Relaxed structures: Ba2TaSnO6

The amount of H in Ba2TaSnO6 was varied, by putting it in place of one O atom (next to 2 Ta) in cells of 20 and 10 atoms. In each cell the atoms and the lattice relaxed.

H substituting for O (next to 2 Ta) in Ba2TaSnO6 (P4/mmm), 8.33% H, relaxed in PBEsol (Quantum ESPRESSO):
20
Lattice="4.1848 -4.1886 0.0078 4.1841 4.1878 0.0027 -4.1739 -0.0047 8.3912" pbc="T T T"
O 4.216 -2.166 0.012
Sn 4.182 -0.007 0.009
Sn 4.182 4.181 0.006
O 2.02 -0.04 0.244
Ba 2.093 -2.127 2.047
Ba 2.091 2.102 2.043
O -0.233 -0.009 2.251
O 4.491 -0.01 2.344
Ta 0.05 -0.01 4.182
O 2.095 -0.009 4.203
Ta 4.139 -0.009 4.226
O 0.002 2.085 4.2
O 4.187 2.085 4.205
H 2.097 4.179 4.202
O -0.297 -0.009 6.064
O 4.424 -0.009 6.156
Ba 2.099 -2.12 6.365
Ba 2.097 2.108 6.361
O 2.169 0.021 8.166
O -0.026 2.147 8.393

H substituting for O (next to 2 Ta) in Ba2TaSnO6 (P4/mmm), 16.7% H, relaxed in PBEsol (Quantum ESPRESSO):
10
Lattice="-4.2486 0 0 0 -4.1448 0 0 0 8.3187" pbc="T T T"
O 0 -2.072 0
O -2.124 0 0
Sn 0 0 0
Ba -2.124 -2.072 2.058
O 0 0 2.223
O 0 -2.072 4.159
H -2.124 0 4.159
Ta 0 0 4.159
O 0 0 6.095
Ba -2.124 -2.072 6.261
